Relaxed structures: TaVCu6Zn4

Shear strain was applied to TaVCu6Zn4 between [110] and [001]. The strain is the decrease of the right angle between them, in hundredths of a radian. Indices refer to the conventional cell of the ordered crystal (I4/mmm). On the tetragonal axes of the simpler crystal in which V and Ta aren't told apart, [001] is of the type <001> and [110] is of the type <100>. Only the atoms relaxed in the strained cells.

TaVCu6Zn4 (I4/mmm), relaxed in r2SCAN:
{"group": "I4/mmm", "cell": {"a": 3.755, "c": 21.823}, "sites": [["Cu", "4d", 0, 0.5, 0.25], ["Cu", "8g", 0, 0.5, 0.0887], ["Ta", "2b", 0, 0, 0.5], ["V", "2a", 0, 0, 0], ["Zn", "4e", 0, 0, 0.1692], ["Zn", "4e", 0, 0, 0.3309]]}

TaVCu6Zn4 (I4/mmm), relaxed in r2SCAN+SOC:
{"group": "I4/mmm", "cell": {"a": 3.764, "c": 21.72}, "sites": [["Cu", "4d", 0, 0.5, 0.25], ["Cu", "8g", 0, 0.5, 0.0886], ["Ta", "2b", 0, 0, 0.5], ["V", "2a", 0, 0, 0], ["Zn", "4e", 0, 0, 0.1692], ["Zn", "4e", 0, 0, 0.3309]]}

TaVCu6Zn4 (I4/mmm), relaxed in HISS (doubtful: it relaxed to a cell whose proportions differ from the given one's by over 8%):
{"group": "I4/mmm", "cell": {"a": 3.886, "c": 20.875}, "sites": [["Cu", "4d", 0, 0.5, 0.25], ["Cu", "8g", 0, 0.5, 0.0888], ["Ta", "2b", 0, 0, 0.5], ["V", "2a", 0, 0, 0], ["Zn", "4e", 0, 0, 0.1689], ["Zn", "4e", 0, 0, 0.3319]]}

TaVCu6Zn4 (I4/mmm), relaxed in HSE06:
{"group": "I4/mmm", "cell": {"a": 3.879, "c": 21.145}, "sites": [["Cu", "4d", 0, 0.5, 0.25], ["Cu", "8g", 0, 0.5, 0.0881], ["Ta", "2b", 0, 0, 0.5], ["V", "2a", 0, 0, 0], ["Zn", "4e", 0, 0, 0.1685], ["Zn", "4e", 0, 0, 0.332]]}

TaVCu6Zn4 (I4/mmm), +1.2% shear strain between [110] and [001], relaxed in r2SCAN:
{"group": "C2/m", "cell": {"a": 5.311, "b": 5.311, "c": 11.199, "beta": 103.03}, "sites": [["Cu", "4h", 0, 0.25, 0.5], ["Cu", "8j", 0.1623, 0.2498, 0.8227], ["Ta", "2b", 0, 0.5, 0], ["V", "2a", 0, 0, 0], ["Zn", "4i", 0.1684, 0.5, 0.3382], ["Zn", "4i", 0.1686, 0, 0.3384]]}

TaVCu6Zn4 (I4/mmm), +1.2% shear strain between [110] and [001], relaxed in PBEsol:
{"group": "C2/m", "cell": {"a": 5.268, "b": 5.268, "c": 11.222, "beta": 102.89}, "sites": [["Cu", "4h", 0, 0.25, 0.5], ["Cu", "8j", 0.1628, 0.2498, 0.8233], ["Ta", "2b", 0, 0.5, 0], ["V", "2a", 0, 0, 0], ["Zn", "4i", 0.1682, 0.5, 0.3381], ["Zn", "4i", 0.1683, 0, 0.338]]}

TaVCu6Zn4 (I4/mmm), +1.2% shear strain between [110] and [001], relaxed in HISS (doubtful: it relaxed to a cell whose proportions differ from the given one's by over 8%):
{"group": "C2/m", "cell": {"a": 5.495, "b": 5.495, "c": 10.769, "beta": 104.09}, "sites": [["Cu", "4h", 0, 0.2501, 0.5], ["Cu", "8j", 0.1619, 0.2496, 0.8225], ["Ta", "2b", 0, 0.5, 0], ["V", "2a", 0, 0, 0], ["Zn", "4i", 0.1673, 0.5, 0.3362], ["Zn", "4i", 0.1684, 0, 0.3378]]}

TaVCu6Zn4 (I4/mmm), +1.2% shear strain between [110] and [001], relaxed in HSE06:
{"group": "C2/m", "cell": {"a": 5.486, "b": 5.486, "c": 10.897, "beta": 103.89}, "sites": [["Cu", "4h", 0, 0.25, 0.5], ["Cu", "8j", 0.1628, 0.2496, 0.8239], ["Ta", "2b", 0, 0.5, 0], ["V", "2a", 0, 0, 0], ["Zn", "4i", 0.1672, 0.5, 0.336], ["Zn", "4i", 0.1679, 0, 0.3369]]}

TaVCu6Zn4 (I4/mmm), +2.4% shear strain between [110] and [001], relaxed in r2SCAN:
{"group": "C2/m", "cell": {"a": 5.312, "b": 5.311, "c": 11.169, "beta": 102.38}, "sites": [["Cu", "4h", 0, 0.2499, 0.5], ["Cu", "8j", 0.1633, 0.2495, 0.8227], ["Ta", "2b", 0, 0.5, 0], ["V", "2a", 0, 0, 0], ["Zn", "4i", 0.1677, 0.5, 0.3382], ["Zn", "4i", 0.168, 0, 0.3383]]}

TaVCu6Zn4 (I4/mmm), +2.4% shear strain between [110] and [001], relaxed in PBEsol:
{"group": "C2/m", "cell": {"a": 5.268, "b": 5.268, "c": 11.191, "beta": 102.23}, "sites": [["Cu", "4h", 0, 0.2499, 0.5], ["Cu", "8j", 0.1639, 0.2496, 0.8233], ["Ta", "2b", 0, 0.5, 0], ["V", "2a", 0, 0, 0], ["Zn", "4i", 0.1674, 0.5, 0.338], ["Zn", "4i", 0.1677, 0, 0.338]]}

TaVCu6Zn4 (I4/mmm), +2.4% shear strain between [110] and [001], relaxed in HISS (doubtful: it relaxed to a cell whose proportions differ from the given one's by over 8%):
{"group": "C2/m", "cell": {"a": 5.495, "b": 5.495, "c": 10.738, "beta": 103.44}, "sites": [["Cu", "4h", 0, 0.2502, 0.5], ["Cu", "8j", 0.1626, 0.2492, 0.8225], ["Ta", "2b", 0, 0.5, 0], ["V", "2a", 0, 0, 0], ["Zn", "4i", 0.1666, 0.5, 0.3362], ["Zn", "4i", 0.1679, 0, 0.3378]]}

TaVCu6Zn4 (I4/mmm), +2.4% shear strain between [110] and [001], relaxed in HSE06:
{"group": "C2/m", "cell": {"a": 5.486, "b": 5.486, "c": 10.865, "beta": 103.24}, "sites": [["Cu", "4h", 0, 0.25, 0.5], ["Cu", "8j", 0.1636, 0.2493, 0.8239], ["Ta", "2b", 0, 0.5, 0], ["V", "2a", 0, 0, 0], ["Zn", "4i", 0.1664, 0.5, 0.336], ["Zn", "4i", 0.1673, 0, 0.3369]]}

TaVCu6Zn4 (I4/mmm), +3.6% shear strain between [110] and [001], relaxed in r2SCAN:
{"group": "C2/m", "cell": {"a": 5.312, "b": 5.311, "c": 11.138, "beta": 101.72}, "sites": [["Cu", "4h", 0, 0.2499, 0.5], ["Cu", "8j", 0.1643, 0.2493, 0.8227], ["Ta", "2b", 0, 0.5, 0], ["V", "2a", 0, 0, 0], ["Zn", "4i", 0.1669, 0.5, 0.3382], ["Zn", "4i", 0.1674, 0, 0.3383]]}

TaVCu6Zn4 (I4/mmm), +3.6% shear strain between [110] and [001], relaxed in PBEsol:
{"group": "C2/m", "cell": {"a": 5.269, "b": 5.268, "c": 11.162, "beta": 101.58}, "sites": [["Cu", "4h", 0, 0.2498, 0.5], ["Cu", "8j", 0.1651, 0.2494, 0.8234], ["Ta", "2b", 0, 0.5, 0], ["V", "2a", 0, 0, 0], ["Zn", "4i", 0.1666, 0.5, 0.338], ["Zn", "4i", 0.167, 0, 0.3379]]}

TaVCu6Zn4 (I4/mmm), +3.6% shear strain between [110] and [001], relaxed in r2SCAN+SOC:
{"group": "C2/m", "cell": {"a": 5.324, "b": 5.323, "c": 11.09, "beta": 101.82}, "sites": [["Cu", "4h", 0, 0.2499, 0.5], ["Cu", "8j", 0.1642, 0.2493, 0.8228], ["Ta", "2b", 0, 0.5, 0], ["V", "2a", 0, 0, 0], ["Zn", "4i", 0.167, 0.5, 0.3382], ["Zn", "4i", 0.1675, 0, 0.3382]]}

TaVCu6Zn4 (I4/mmm), +3.6% shear strain between [110] and [001], relaxed in HISS (doubtful: it relaxed to a cell whose proportions differ from the given one's by over 8%):
{"group": "C2/m", "cell": {"a": 5.495, "b": 5.495, "c": 10.707, "beta": 102.79}, "sites": [["Cu", "4h", 0, 0.2503, 0.5], ["Cu", "8j", 0.1633, 0.2489, 0.8225], ["Ta", "2b", 0, 0.5, 0], ["V", "2a", 0, 0, 0], ["Zn", "4i", 0.1658, 0.5, 0.3362], ["Zn", "4i", 0.1674, 0, 0.3377]]}

TaVCu6Zn4 (I4/mmm), +3.6% shear strain between [110] and [001], relaxed in HSE06:
{"group": "C2/m", "cell": {"a": 5.486, "b": 5.486, "c": 10.834, "beta": 102.59}, "sites": [["Cu", "4h", 0, 0.25, 0.5], ["Cu", "8j", 0.1644, 0.2489, 0.824], ["Ta", "2b", 0, 0.5, 0], ["V", "2a", 0, 0, 0], ["Zn", "4i", 0.1655, 0.5, 0.336], ["Zn", "4i", 0.1667, 0, 0.3369]]}
